Relaxed structures: NdIrInGa4

In NdIrInGa4, a fraction x of the Ga atoms was replaced by Al. Every composition used one cell of 14 atoms with 8 of these sites, and the atoms and the lattice relaxed.

NdIrInAl2Ga2 (P-4m2), spin-polarized, relaxed in PBEsol (VASP):
{"group": "P-4m2", "cell": {"a": 4.392, "c": 6.913}, "sites": [["Al", "2g", 0, 0.5, 0.6835], ["Ga", "2g", 0, 0.5, 0.3019], ["In", "1b", 0.5, 0.5, 0], ["Ir", "1d", 0, 0, 0.5], ["Nd", "1a", 0, 0, 0]]}

NdIrInAl4 (P4/mmm), spin-polarized, relaxed in PBEsol (VASP):
{"group": "P4/mmm", "cell": {"a": 4.371, "c": 6.989}, "sites": [["Al", "4i", 0, 0.5, 0.3102], ["In", "1c", 0.5, 0.5, 0], ["Ir", "1b", 0, 0, 0.5], ["Nd", "1a", 0, 0, 0]]}
